Relaxed structures: Hf3Zr3CN3

In Hf3Zr3CN3, one Hf atom in 9 (next to 3 N) was replaced by V, Ta or Bi. All runs used one cell of 30 atoms, in which the atoms and the lattice relaxed.

Hf3Zr3CN3 (Cm), relaxed in HISS:
{"group": "Cm", "cell": {"a": 5.611, "b": 3.24, "c": 15.831, "beta": 96.79}, "sites": [["C", "2a", 0.1941, 0.5, 0.0825], ["Hf", "2a", 0.1107, 0.5, 0.832], ["Hf", "2a", 0.3882, 0, 0.1654], ["Hf", "2a", 0.5, 0.5, 0.0002], ["N", "2a", 0.1943, 0, 0.5822], ["N", "2a", 0.3044, 0, 0.9142], ["N", "2a", 0.3066, 0.5, 0.4199], ["Zr", "2a", 0.0004, 0.5, 0.5011], ["Zr", "2a", 0.1117, 0, 0.3339], ["Zr", "2a", 0.3896, 0.5, 0.6686]]}

Hf3Zr3CN3 (Cm), relaxed in HSE06:
{"group": "Cm", "cell": {"a": 5.623, "b": 3.247, "c": 15.832, "beta": 96.81}, "sites": [["C", "2a", 0.1948, 0.5, 0.0831], ["Hf", "2a", 0.0002, 0, 0.9998], ["Hf", "2a", 0.1111, 0.5, 0.8326], ["Hf", "2a", 0.3886, 0, 0.165], ["N", "2a", 0.1943, 0, 0.5833], ["N", "2a", 0.3046, 0, 0.9137], ["N", "2a", 0.3059, 0.5, 0.419], ["Zr", "2a", 0.0001, 0.5, 0.5012], ["Zr", "2a", 0.1115, 0, 0.3345], ["Zr", "2a", 0.389, 0.5, 0.668]]}

V substituting for Hf (next to 3 N) in Hf3Zr3CN3 (Cm), 1 in 9, relaxed in r2SCAN:
30
Lattice="4.8525 -2.8016 0 -4.8524 -2.8015 -0.0002 -0.0003 1.867 -15.6518" pbc="T T T"
Hf -1.618 -0.92 -15.605
Hf 1.628 -0.939 -15.605
Hf 4.841 -0.939 -15.605
N -1.618 -2.818 -14.25
N 1.632 -2.792 -14.25
N -0.015 0.009 -14.25
V 3.235 -1.866 -13.075
Hf -3.236 -1.868 -13.043
Hf 0 -1.868 -13.043
Zr -0.033 -3.756 -10.522
Zr 1.65 -0.954 -10.521
Zr -1.617 -0.899 -10.52
N -1.617 -2.792 -9.179
N 1.608 -2.809 -9.179
N 0.009 -0.007 -9.179
Zr -3.235 -1.869 -7.868
Zr 0 -1.869 -7.868
Zr 3.235 -1.869 -7.865
N -0.001 -3.738 -6.566
N -1.618 -0.935 -6.565
N 1.618 -0.936 -6.566
Zr -1.618 -2.803 -5.22
Zr 1.617 -2.804 -5.22
Zr 0 -0.003 -5.219
Hf -3.237 -1.867 -2.557
Hf 0.002 -1.867 -2.557
Hf 3.235 -1.864 -2.558
C 0 -3.734 -1.271
C -1.618 -0.932 -1.264
C 1.618 -0.932 -1.271

V substituting for Hf (next to 3 N) in Hf3Zr3CN3 (Cm), 1 in 9, relaxed in PBEsol:
30
Lattice="4.8242 -2.785 0.0002 -4.8243 -2.785 0.0004 0.0003 1.8583 -15.4972" pbc="T T T"
Hf -1.608 -0.919 -15.439
Hf 1.615 -0.93 -15.439
Hf 4.818 -0.93 -15.439
N -1.608 -2.813 -14.094
N 1.633 -2.769 -14.095
N -0.025 0.016 -14.095
V 3.217 -1.855 -13.017
Hf -3.216 -1.855 -12.911
Hf 0 -1.855 -12.911
Zr -0.031 -3.731 -10.396
Zr -1.608 -0.893 -10.395
Zr 1.639 -0.946 -10.396
N -1.608 -2.77 -9.112
N 1.596 -2.791 -9.112
N 0.012 -0.006 -9.112
Zr -3.216 -1.856 -7.789
Zr 0 -1.856 -7.789
Zr 3.216 -1.856 -7.787
N -0.001 -3.713 -6.472
N -1.608 -0.926 -6.471
N 1.609 -0.928 -6.472
Zr -1.608 -2.783 -5.19
Zr 1.607 -2.784 -5.189
Zr 0.001 0.001 -5.19
Hf -3.217 -1.857 -2.524
Hf 0.001 -1.857 -2.524
Hf 3.216 -1.856 -2.524
C 0 -3.713 -1.274
C -1.608 -0.928 -1.267
C 1.608 -0.928 -1.274

V substituting for Hf (next to 3 N) in Hf3Zr3CN3 (Cm), 1 in 9, relaxed in HSE06:
30
Lattice="4.8388 -2.7948 -0.0021 -4.8388 -2.7949 -0.0019 0.0003 1.852 -15.6201" pbc="T T T"
Hf -1.612 -0.924 -15.576
Hf 1.625 -0.943 -15.577
Hf 4.828 -0.943 -15.577
N -1.612 -2.824 -14.214
N 1.632 -2.791 -14.213
N -0.018 0.004 -14.211
Hf -3.226 -1.871 -13.011
Hf 0.001 -1.871 -13.011
V 3.226 -1.87 -13.021
Zr -0.028 -3.751 -10.494
Zr 1.641 -0.957 -10.492
Zr -1.613 -0.908 -10.491
N -1.613 -2.798 -9.158
N 1.607 -2.809 -9.158
N 0.006 -0.014 -9.156
Zr -3.226 -1.873 -7.857
Zr 0 -1.873 -7.857
Zr 3.226 -1.874 -7.856
N 0 -3.738 -6.568
N -1.613 -0.943 -6.564
N 1.613 -0.943 -6.566
Zr -1.613 -2.807 -5.228
Zr 1.612 -2.808 -5.228
Zr 0.001 -0.014 -5.226
Hf -3.229 -1.859 -2.56
Hf 0.003 -1.859 -2.56
Hf 3.226 -1.854 -2.562
C 0 -3.72 -1.27
C -1.613 -0.925 -1.262
C 1.613 -0.925 -1.268

Ta substituting for Hf (next to 3 N) in Hf3Zr3CN3 (Cm), 1 in 9, relaxed in r2SCAN:
30
Lattice="4.8648 -2.8083 -0.0002 -4.8648 -2.8083 -0.0002 0 1.871 -15.6942" pbc="T T T"
Hf -1.622 -0.932 -15.67
Hf 1.625 -0.938 -15.67
Hf 4.861 -0.938 -15.67
N -1.622 -2.824 -14.315
N 1.634 -2.801 -14.314
N -0.013 0.007 -14.314
Hf -3.243 -1.873 -13.072
Hf 0 -1.873 -13.072
Ta 3.243 -1.873 -13.052
Zr -0.02 -3.757 -10.533
Zr -1.622 -0.915 -10.532
Zr 1.642 -0.949 -10.533
N -1.622 -2.808 -9.185
N 1.62 -2.81 -9.185
N 0.001 -0.002 -9.185
Zr -3.243 -1.873 -7.877
Zr 0 -1.873 -7.877
Zr 3.243 -1.874 -7.876
N 0.001 -3.746 -6.579
N -1.622 -0.938 -6.578
N 1.621 -0.937 -6.579
Zr -1.622 -2.81 -5.236
Zr 1.621 -2.811 -5.236
Zr 0 -0.002 -5.235
Hf -3.244 -1.872 -2.575
Hf 0.001 -1.872 -2.575
Hf 3.243 -1.87 -2.577
C 0 -3.743 -1.289
C -1.622 -0.935 -1.281
C 1.622 -0.935 -1.289

Ta substituting for Hf (next to 3 N) in Hf3Zr3CN3 (Cm), 1 in 9, relaxed in PBEsol:
30
Lattice="4.8379 -2.7928 0.0003 -4.8379 -2.7928 0.0003 0 1.8637 -15.5313" pbc="T T T"
Hf -0.002 -3.723 -15.495
Hf -1.613 -0.927 -15.495
Hf 1.614 -0.93 -15.496
N -1.613 -2.807 -14.155
N 1.626 -2.783 -14.154
N -0.014 0.01 -14.155
Hf -3.225 -1.86 -12.94
Hf 0 -1.86 -12.94
Ta 3.225 -1.86 -12.945
Zr -0.021 -3.735 -10.4
Zr -1.613 -0.907 -10.4
Zr 1.633 -0.943 -10.4
N -1.613 -2.788 -9.115
N 1.61 -2.793 -9.115
N 0.003 -0.001 -9.115
Zr -3.225 -1.86 -7.795
Zr 0 -1.86 -7.795
Zr 3.225 -1.861 -7.794
N 0 -3.722 -6.481
N -1.613 -0.93 -6.48
N 1.612 -0.93 -6.481
Zr -1.613 -2.791 -5.204
Zr 1.612 -2.791 -5.204
Zr 0 0.001 -5.204
Hf -3.225 -1.862 -2.543
Hf 0 -1.862 -2.543
Hf 3.225 -1.862 -2.544
C 0 -3.724 -1.292
C -1.613 -0.931 -1.284
C 1.613 -0.931 -1.292

Ta substituting for Hf (next to 3 N) in Hf3Zr3CN3 (Cm), 1 in 9, relaxed in HSE06:
30
Lattice="4.8515 -2.8025 -0.0027 -4.8515 -2.8025 -0.0027 0 1.853 -15.6652" pbc="T T T"
Hf -0.004 -3.745 -15.646
Hf -1.617 -0.936 -15.643
Hf 1.621 -0.943 -15.643
N -1.617 -2.828 -14.288
N 1.631 -2.803 -14.287
N -0.014 0 -14.284
Hf -3.235 -1.879 -13.04
Hf 0 -1.879 -13.04
Ta 3.234 -1.879 -13.016
Zr -0.019 -3.76 -10.508
Zr 1.636 -0.957 -10.505
Zr -1.617 -0.925 -10.505
N -1.617 -2.816 -9.164
N 1.617 -2.817 -9.164
N 0 -0.015 -9.161
Zr -3.234 -1.883 -7.866
Zr 0 -1.883 -7.866
Zr 3.234 -1.884 -7.866
N 0.001 -3.753 -6.581
N -1.617 -0.951 -6.578
N 1.617 -0.951 -6.578
Zr -1.617 -2.821 -5.245
Zr 1.617 -2.822 -5.245
Zr 0 -0.019 -5.242
Hf -3.235 -1.86 -2.579
Hf 0.001 -1.86 -2.579
Hf 3.234 -1.859 -2.582
C 0 -3.727 -1.29
C -1.617 -0.925 -1.28
C 1.617 -0.925 -1.288

Bi substituting for Hf (next to 3 N) in Hf3Zr3CN3 (Cm), 1 in 9, relaxed in r2SCAN:
30
Lattice="4.8864 -2.8217 -0.0001 -4.8864 -2.8217 -0.0001 0 1.8805 -16.1182" pbc="T T T"
N 1.449 -2.926 -14.883
N -1.629 -2.614 -14.882
N 0.179 -0.105 -14.883
Hf -3.258 -1.883 -13.666
Hf 0 -1.883 -13.666
Bi 3.258 -1.881 -12.807
Zr 0.037 -3.74 -10.612
Zr -1.629 -0.983 -10.614
Zr 1.592 -0.918 -10.612
N -1.629 -2.848 -9.311
N 1.65 -2.81 -9.311
N -0.021 0.012 -9.311
Zr -3.257 -1.881 -8.003
Zr -0.001 -1.881 -8.003
Zr 3.258 -1.883 -8.012
N 0.005 -3.76 -6.705
N -1.629 -0.947 -6.706
N 1.624 -0.939 -6.705
Zr -1.629 -2.828 -5.363
Zr 1.632 -2.822 -5.362
Zr -0.003 -0.001 -5.362
Hf -3.269 -1.887 -2.726
Hf 0.011 -1.887 -2.726
Hf 3.258 -1.866 -2.719
C 0 -3.762 -1.409
C -1.629 -0.94 -1.422
C 1.629 -0.94 -1.409
Hf -1.629 -2.792 -0.136
Hf 1.654 -2.835 -0.137
Hf -0.025 -0.014 -0.137

Bi substituting for Hf (next to 3 N) in Hf3Zr3CN3 (Cm), 1 in 9, relaxed in PBEsol:
30
Lattice="4.849 -2.8003 -0.0002 -4.849 -2.8003 -0.0002 0 1.8655 -15.976" pbc="T T T"
N 1.479 -2.881 -14.76
N -1.616 -2.641 -14.759
N 0.138 -0.081 -14.759
Hf -3.233 -1.869 -13.548
Hf 0.001 -1.869 -13.548
Bi 3.233 -1.866 -12.702
Zr 0.036 -3.713 -10.505
Zr -1.616 -0.975 -10.507
Zr 1.58 -0.913 -10.505
N -1.616 -2.831 -9.249
N 1.641 -2.787 -9.249
N -0.025 0.013 -9.248
Zr -3.232 -1.868 -7.932
Zr -0.001 -1.867 -7.932
Zr 3.233 -1.87 -7.94
N 0.005 -3.732 -6.618
N -1.616 -0.941 -6.619
N 1.611 -0.932 -6.618
Zr -1.616 -2.808 -5.34
Zr 1.621 -2.8 -5.339
Zr -0.005 0 -5.339
Hf -3.244 -1.873 -2.689
Hf 0.011 -1.873 -2.689
Hf 3.233 -1.851 -2.682
C 0 -3.733 -1.414
C -1.616 -0.932 -1.436
C 1.616 -0.933 -1.414
Hf -1.616 -2.764 -0.114
Hf 1.648 -2.817 -0.115
Hf -0.031 -0.017 -0.115

Bi substituting for Hf (next to 3 N) in Hf3Zr3CN3 (Cm), 1 in 9, relaxed in HISS:
30
Lattice="4.8706 -2.8124 0.0003 -4.8706 -2.8124 0.0003 0 1.8764 -16.0475" pbc="T T T"
N 1.425 -2.926 -14.796
N -1.624 -2.582 -14.795
N 0.198 -0.114 -14.796
Hf -3.248 -1.875 -13.588
Hf 0 -1.875 -13.588
Bi 3.247 -1.873 -12.743
Zr 0.031 -3.73 -10.559
Zr -1.624 -0.971 -10.561
Zr 1.593 -0.918 -10.559
N -1.624 -2.836 -9.262
N 1.644 -2.8 -9.263
N -0.02 0.013 -9.263
Zr -3.247 -1.873 -7.98
Zr -0.001 -1.873 -7.98
Zr 3.247 -1.875 -7.979
N 0.003 -3.747 -6.7
N -1.624 -0.94 -6.702
N 1.62 -0.934 -6.701
Zr -1.624 -2.814 -5.347
Zr 1.625 -2.811 -5.347
Zr -0.001 0.002 -5.347
Hf -3.257 -1.882 -2.725
Hf 0.01 -1.882 -2.725
Hf 3.247 -1.862 -2.718
C 0 -3.751 -1.39
C -1.624 -0.937 -1.398
C 1.624 -0.938 -1.39
Hf -1.624 -2.788 -0.143
Hf 1.645 -2.825 -0.143
Hf -0.021 -0.012 -0.144

Bi substituting for Hf (next to 3 N) in Hf3Zr3CN3 (Cm), 1 in 9, relaxed in HSE06:
30
Lattice="4.8788 -2.8175 -0.0002 -4.8788 -2.8175 -0.0001 0 1.8773 -16.0605" pbc="T T T"
N 1.447 -2.922 -14.816
N -1.626 -2.611 -14.815
N 0.179 -0.104 -14.816
Hf -3.253 -1.88 -13.606
Hf 0 -1.88 -13.606
Bi 3.253 -1.878 -12.75
Zr 0.032 -3.738 -10.559
Zr -1.626 -0.976 -10.561
Zr 1.594 -0.92 -10.559
N -1.626 -2.845 -9.277
N 1.648 -2.805 -9.277
N -0.022 0.012 -9.277
Zr -3.252 -1.879 -7.983
Zr -0.001 -1.879 -7.983
Zr 3.253 -1.881 -7.986
N 0.004 -3.755 -6.69
N -1.626 -0.945 -6.691
N 1.622 -0.938 -6.69
Zr -1.626 -2.823 -5.365
Zr 1.629 -2.818 -5.364
Zr -0.003 -0.001 -5.364
Hf -3.263 -1.884 -2.722
Hf 0.01 -1.884 -2.722
Hf 3.253 -1.863 -2.713
C 0 -3.756 -1.404
C -1.626 -0.938 -1.417
C 1.627 -0.939 -1.404
Hf -1.626 -2.789 -0.135
Hf 1.651 -2.83 -0.136
Hf -0.025 -0.013 -0.136
